Relaxed structures: Ni2Mo2Si3Ge

In Ni2Mo2Si3Ge, every Mo atom was replaced by V, Nb or W. Each began in the structure of Ni2Mo2Si3Ge, and the atoms and the lattice relaxed within its symmetry.

Ni2Mo2Si3Ge (P4mm), unstable to distortion according to a learned potential, relaxed in r2SCAN (our DFT code):
{"group": "P4mm", "cell": {"a": 3.036, "c": 11.182}, "sites": [["Ge", "1b", 0.5, 0.5, 0.139], ["Mo", "1a", 0, 0, 0.0007], ["Mo", "1a", 0, 0, 0.738], ["Ni", "1a", 0, 0, 0.2726], ["Ni", "1a", 0, 0, 0.4885], ["Si", "1b", 0.5, 0.5, 0.3798], ["Si", "1b", 0.5, 0.5, 0.6119], ["Si", "1b", 0.5, 0.5, 0.8695]]}

Ni2Mo2Si3Ge (P4mm), unstable to distortion according to a learned potential, relaxed in PBEsol (our DFT code):
{"group": "P4mm", "cell": {"a": 3.026, "c": 11.181}, "sites": [["Ge", "1b", 0.5, 0.5, 0.1385], ["Mo", "1a", 0, 0, 0.0009], ["Mo", "1a", 0, 0, 0.7385], ["Ni", "1a", 0, 0, 0.2716], ["Ni", "1a", 0, 0, 0.4887], ["Si", "1b", 0.5, 0.5, 0.3796], ["Si", "1b", 0.5, 0.5, 0.6122], ["Si", "1b", 0.5, 0.5, 0.87]]}

Ni2Mo2Si3Ge (P4mm), unstable to distortion according to a learned potential, relaxed in AM05 (VASP):
{"group": "P4mm", "cell": {"a": 3.013, "c": 11.208}, "sites": [["Ge", "1b", 0.5, 0.5, 0.1386], ["Mo", "1a", 0, 0, 0.7389], ["Mo", "1a", 0, 0, 0.9995], ["Ni", "1a", 0, 0, 0.2721], ["Ni", "1a", 0, 0, 0.4895], ["Si", "1b", 0.5, 0.5, 0.3799], ["Si", "1b", 0.5, 0.5, 0.612], ["Si", "1b", 0.5, 0.5, 0.8694]]}

Ni2Mo2Si3Ge (P4mm), unstable to distortion according to a learned potential, relaxed in optPBE-vdW (VASP):
{"group": "P4mm", "cell": {"a": 3.093, "c": 11.273}, "sites": [["Ge", "1b", 0.5, 0.5, 0.1359], ["Mo", "1a", 0, 0, 0.7385], ["Mo", "1a", 0, 0, 0.9997], ["Ni", "1a", 0, 0, 0.2719], ["Ni", "1a", 0, 0, 0.4885], ["Si", "1b", 0.5, 0.5, 0.3804], ["Si", "1b", 0.5, 0.5, 0.6149], ["Si", "1b", 0.5, 0.5, 0.8702]]}

Ni2Mo2Si3Ge (P4mm), unstable to distortion according to a learned potential, relaxed in HSE06 (our DFT code):
{"group": "P4mm", "cell": {"a": 3.057, "c": 11.038}, "sites": [["Ge", "1b", 0.5, 0.5, 0.1345], ["Mo", "1a", 0, 0, 0.739], ["Mo", "1a", 0, 0, 0], ["Ni", "1a", 0, 0, 0.2717], ["Ni", "1a", 0, 0, 0.4867], ["Si", "1b", 0.5, 0.5, 0.3797], ["Si", "1b", 0.5, 0.5, 0.6181], ["Si", "1b", 0.5, 0.5, 0.8703]]}

Ni2Mo2Si3Ge (P4mm), unstable to distortion according to a learned potential, relaxed in WC (SIESTA):
{"group": "P4mm", "cell": {"a": 3.031, "c": 11.269}, "sites": [["Ge", "1b", 0.5, 0.5, 0.1389], ["Mo", "1a", 0, 0, 0.7389], ["Mo", "1a", 0, 0, 0.9985], ["Ni", "1a", 0, 0, 0.2729], ["Ni", "1a", 0, 0, 0.4898], ["Si", "1b", 0.5, 0.5, 0.3799], ["Si", "1b", 0.5, 0.5, 0.6117], ["Si", "1b", 0.5, 0.5, 0.8693]]}

Ni2V2Si3Ge (P4mm), unstable to distortion according to a learned potential, relaxed in PBEsol (our DFT code):
{"group": "P4mm", "cell": {"a": 2.63, "c": 13.991}, "sites": [["Ge", "1b", 0.5, 0.5, 0.1383], ["Ni", "1a", 0, 0, 0.2714], ["Ni", "1a", 0, 0, 0.4942], ["Si", "1b", 0.5, 0.5, 0.3798], ["Si", "1b", 0.5, 0.5, 0.6091], ["Si", "1b", 0.5, 0.5, 0.8697], ["V", "1a", 0, 0, 0.7395], ["V", "1a", 0, 0, 0.998]]}

Ni2V2Si3Ge (P4mm), unstable to distortion according to a learned potential, relaxed in AM05 (VASP):
{"group": "P4mm", "cell": {"a": 2.628, "c": 13.963}, "sites": [["Ge", "1b", 0.5, 0.5, 0.1385], ["Ni", "1a", 0, 0, 0.2716], ["Ni", "1a", 0, 0, 0.4942], ["Si", "1b", 0.5, 0.5, 0.3801], ["Si", "1b", 0.5, 0.5, 0.6089], ["Si", "1b", 0.5, 0.5, 0.8695], ["V", "1a", 0, 0, 0.7393], ["V", "1a", 0, 0, 0.9978]]}

Ni2V2Si3Ge (P4mm), unstable to distortion according to a learned potential, relaxed in optPBE-vdW (VASP):
{"group": "P4mm", "cell": {"a": 2.666, "c": 14.317}, "sites": [["Ge", "1b", 0.5, 0.5, 0.1363], ["Ni", "1a", 0, 0, 0.2734], ["Ni", "1a", 0, 0, 0.4954], ["Si", "1b", 0.5, 0.5, 0.3802], ["Si", "1b", 0.5, 0.5, 0.6101], ["Si", "1b", 0.5, 0.5, 0.8689], ["V", "1a", 0, 0, 0.7398], ["V", "1a", 0, 0, 0.9959]]}

Ni2V2Si3Ge (P4mm), unstable to distortion according to a learned potential, relaxed in HSE06 (our DFT code):
{"group": "P4mm", "cell": {"a": 2.611, "c": 14.194}, "sites": [["Ge", "1b", 0.5, 0.5, 0.1379], ["Ni", "1a", 0, 0, 0.271], ["Ni", "1a", 0, 0, 0.4936], ["Si", "1b", 0.5, 0.5, 0.3796], ["Si", "1b", 0.5, 0.5, 0.6094], ["Si", "1b", 0.5, 0.5, 0.8703], ["V", "1a", 0, 0, 0.7395], ["V", "1a", 0, 0, 0.9989]]}

Ni2V2Si3Ge (P4mm), unstable to distortion according to a learned potential, relaxed in WC (SIESTA):
{"group": "P4mm", "cell": {"a": 2.641, "c": 14.063}, "sites": [["Ge", "1b", 0.5, 0.5, 0.138], ["Ni", "1a", 0, 0, 0.2726], ["Ni", "1a", 0, 0, 0.4946], ["Si", "1b", 0.5, 0.5, 0.3802], ["Si", "1b", 0.5, 0.5, 0.6089], ["Si", "1b", 0.5, 0.5, 0.8692], ["V", "1a", 0, 0, 0.7391], ["V", "1a", 0, 0, 0.9974]]}

Ni2Nb2Si3Ge (P4mm), unstable to distortion according to a learned potential, relaxed in PBEsol (our DFT code):
{"group": "P4mm", "cell": {"a": 2.908, "c": 12.722}, "sites": [["Ge", "1b", 0.5, 0.5, 0.1586], ["Nb", "1a", 0, 0, 0.0052], ["Nb", "1a", 0, 0, 0.7299], ["Ni", "1a", 0, 0, 0.2834], ["Ni", "1a", 0, 0, 0.486], ["Si", "1b", 0.5, 0.5, 0.3808], ["Si", "1b", 0.5, 0.5, 0.5871], ["Si", "1b", 0.5, 0.5, 0.869]]}

Ni2Nb2Si3Ge (P4mm), unstable to distortion according to a learned potential, relaxed in AM05 (VASP):
{"group": "P4mm", "cell": {"a": 2.906, "c": 12.733}, "sites": [["Ge", "1b", 0.5, 0.5, 0.1591], ["Nb", "1a", 0, 0, 0.0055], ["Nb", "1a", 0, 0, 0.7293], ["Ni", "1a", 0, 0, 0.2837], ["Ni", "1a", 0, 0, 0.4857], ["Si", "1b", 0.5, 0.5, 0.3811], ["Si", "1b", 0.5, 0.5, 0.5867], ["Si", "1b", 0.5, 0.5, 0.8688]]}

Ni2Nb2Si3Ge (P4mm), unstable to distortion according to a learned potential, relaxed in optPBE-vdW (VASP):
{"group": "P4mm", "cell": {"a": 2.97, "c": 12.834}, "sites": [["Ge", "1b", 0.5, 0.5, 0.1564], ["Nb", "1a", 0, 0, 0.0018], ["Nb", "1a", 0, 0, 0.7311], ["Ni", "1a", 0, 0, 0.2846], ["Ni", "1a", 0, 0, 0.4892], ["Si", "1b", 0.5, 0.5, 0.3811], ["Si", "1b", 0.5, 0.5, 0.5876], ["Si", "1b", 0.5, 0.5, 0.8682]]}

Ni2Nb2Si3Ge (P4mm), unstable to distortion according to a learned potential, relaxed in HSE06 (our DFT code):
{"group": "P4mm", "cell": {"a": 2.859, "c": 13.191}, "sites": [["Ge", "1b", 0.5, 0.5, 0.1602], ["Nb", "1a", 0, 0, 0.0076], ["Nb", "1a", 0, 0, 0.7266], ["Ni", "1a", 0, 0, 0.2865], ["Ni", "1a", 0, 0, 0.4844], ["Si", "1b", 0.5, 0.5, 0.3815], ["Si", "1b", 0.5, 0.5, 0.5847], ["Si", "1b", 0.5, 0.5, 0.8686]]}

Ni2Nb2Si3Ge (P4mm), unstable to distortion according to a learned potential, relaxed in WC (SIESTA):
{"group": "P4mm", "cell": {"a": 2.923, "c": 12.758}, "sites": [["Ge", "1b", 0.5, 0.5, 0.158], ["Nb", "1a", 0, 0, 0.0036], ["Nb", "1a", 0, 0, 0.7302], ["Ni", "1a", 0, 0, 0.284], ["Ni", "1a", 0, 0, 0.4869], ["Si", "1b", 0.5, 0.5, 0.3812], ["Si", "1b", 0.5, 0.5, 0.5876], ["Si", "1b", 0.5, 0.5, 0.8684]]}

Ni2W2Si3Ge (P4mm), unstable to distortion according to a learned potential, relaxed in PBEsol (our DFT code):
{"group": "P4mm", "cell": {"a": 3.035, "c": 11.204}, "sites": [["Ge", "1b", 0.5, 0.5, 0.1403], ["Ni", "1a", 0, 0, 0.2725], ["Ni", "1a", 0, 0, 0.4888], ["Si", "1b", 0.5, 0.5, 0.3795], ["Si", "1b", 0.5, 0.5, 0.6102], ["Si", "1b", 0.5, 0.5, 0.8701], ["W", "1a", 0, 0, 0.0008], ["W", "1a", 0, 0, 0.7379]]}

Ni2W2Si3Ge (P4mm), unstable to distortion according to a learned potential, relaxed in AM05 (VASP):
{"group": "P4mm", "cell": {"a": 3.024, "c": 11.211}, "sites": [["Ge", "1b", 0.5, 0.5, 0.1399], ["Ni", "1a", 0, 0, 0.2727], ["Ni", "1a", 0, 0, 0.4895], ["Si", "1b", 0.5, 0.5, 0.3798], ["Si", "1b", 0.5, 0.5, 0.6104], ["Si", "1b", 0.5, 0.5, 0.8697], ["W", "1a", 0, 0, 0.7384], ["W", "1a", 0, 0, 0.9997]]}

Ni2W2Si3Ge (P4mm), unstable to distortion according to a learned potential, relaxed in optPBE-vdW (VASP):
{"group": "P4mm", "cell": {"a": 3.097, "c": 11.316}, "sites": [["Ge", "1b", 0.5, 0.5, 0.1378], ["Ni", "1a", 0, 0, 0.2732], ["Ni", "1a", 0, 0, 0.4893], ["Si", "1b", 0.5, 0.5, 0.3804], ["Si", "1b", 0.5, 0.5, 0.6127], ["Si", "1b", 0.5, 0.5, 0.87], ["W", "1a", 0, 0, 0.7385], ["W", "1a", 0, 0, 0.9981]]}

Ni2W2Si3Ge (P4mm), unstable to distortion according to a learned potential, relaxed in HSE06 (our DFT code):
{"group": "P4mm", "cell": {"a": 3.066, "c": 11.075}, "sites": [["Ge", "1b", 0.5, 0.5, 0.137], ["Ni", "1a", 0, 0, 0.2723], ["Ni", "1a", 0, 0, 0.487], ["Si", "1b", 0.5, 0.5, 0.3799], ["Si", "1b", 0.5, 0.5, 0.6153], ["Si", "1b", 0.5, 0.5, 0.8704], ["W", "1a", 0, 0, 0.7395], ["W", "1a", 0, 0, 0.9986]]}

Ni2W2Si3Ge (P4mm), unstable to distortion according to a learned potential, relaxed in WC (SIESTA):
{"group": "P4mm", "cell": {"a": 3.044, "c": 11.276}, "sites": [["Ge", "1b", 0.5, 0.5, 0.1402], ["Ni", "1a", 0, 0, 0.2738], ["Ni", "1a", 0, 0, 0.4897], ["Si", "1b", 0.5, 0.5, 0.3798], ["Si", "1b", 0.5, 0.5, 0.61], ["Si", "1b", 0.5, 0.5, 0.8697], ["W", "1a", 0, 0, 0.7381], ["W", "1a", 0, 0, 0.9986]]}

Ni2Nb2Si3Ge (P4mm), held on the lattice of Ni2Mo2Si3Ge, relaxed in r2SCAN (our DFT code):
{"group": "P4mm", "cell": {"a": 3.035, "c": 11.187}, "sites": [["Ge", "1b", 0.5, 0.5, 0.1567], ["Nb", "1a", 0, 0, 0.0066], ["Nb", "1a", 0, 0, 0.735], ["Ni", "1a", 0, 0, 0.2741], ["Ni", "1a", 0, 0, 0.4882], ["Si", "1b", 0.5, 0.5, 0.3775], ["Si", "1b", 0.5, 0.5, 0.5908], ["Si", "1b", 0.5, 0.5, 0.871]]}

Ni2Nb2Si3Ge (P4mm), held on the lattice of Ni2Mo2Si3Ge, relaxed in PBEsol (our DFT code):
{"group": "P4mm", "cell": {"a": 3.026, "c": 11.18}, "sites": [["Ge", "1b", 0.5, 0.5, 0.1548], ["Nb", "1a", 0, 0, 0.0067], ["Nb", "1a", 0, 0, 0.7354], ["Ni", "1a", 0, 0, 0.2732], ["Ni", "1a", 0, 0, 0.4881], ["Si", "1b", 0.5, 0.5, 0.3776], ["Si", "1b", 0.5, 0.5, 0.5927], ["Si", "1b", 0.5, 0.5, 0.8714]]}

Ni2Nb2Si3Ge (P4mm), held on the lattice of Ni2Mo2Si3Ge, relaxed in AM05 (VASP):
{"group": "P4mm", "cell": {"a": 3.013, "c": 11.211}, "sites": [["Ge", "1b", 0.5, 0.5, 0.1552], ["Nb", "1a", 0, 0, 0.0064], ["Nb", "1a", 0, 0, 0.735], ["Ni", "1a", 0, 0, 0.2738], ["Ni", "1a", 0, 0, 0.4879], ["Si", "1b", 0.5, 0.5, 0.3781], ["Si", "1b", 0.5, 0.5, 0.5925], ["Si", "1b", 0.5, 0.5, 0.871]]}

Ni2Nb2Si3Ge (P4mm), held on the lattice of Ni2Mo2Si3Ge, relaxed in optPBE-vdW (VASP):
{"group": "P4mm", "cell": {"a": 3.094, "c": 11.272}, "sites": [["Ge", "1b", 0.5, 0.5, 0.1537], ["Nb", "1a", 0, 0, 0.0055], ["Nb", "1a", 0, 0, 0.7358], ["Ni", "1a", 0, 0, 0.2741], ["Ni", "1a", 0, 0, 0.4901], ["Si", "1b", 0.5, 0.5, 0.3774], ["Si", "1b", 0.5, 0.5, 0.5924], ["Si", "1b", 0.5, 0.5, 0.8711]]}

Ni2Nb2Si3Ge (P4mm), held on the lattice of Ni2Mo2Si3Ge, relaxed in HSE06 (our DFT code):
{"group": "P4mm", "cell": {"a": 3.056, "c": 11.04}, "sites": [["Ge", "1b", 0.5, 0.5, 0.1543], ["Nb", "1a", 0, 0, 0.0052], ["Nb", "1a", 0, 0, 0.7366], ["Ni", "1a", 0, 0, 0.2749], ["Ni", "1a", 0, 0, 0.4907], ["Si", "1b", 0.5, 0.5, 0.376], ["Si", "1b", 0.5, 0.5, 0.5914], ["Si", "1b", 0.5, 0.5, 0.8708]]}

Ni2Nb2Si3Ge (P4mm), held on the lattice of Ni2Mo2Si3Ge, relaxed in WC (SIESTA):
{"group": "P4mm", "cell": {"a": 3.03, "c": 11.277}, "sites": [["Ge", "1b", 0.5, 0.5, 0.1543], ["Nb", "1a", 0, 0, 0.0055], ["Nb", "1a", 0, 0, 0.7354], ["Ni", "1a", 0, 0, 0.2746], ["Ni", "1a", 0, 0, 0.4888], ["Si", "1b", 0.5, 0.5, 0.3778], ["Si", "1b", 0.5, 0.5, 0.5927], ["Si", "1b", 0.5, 0.5, 0.871]]}
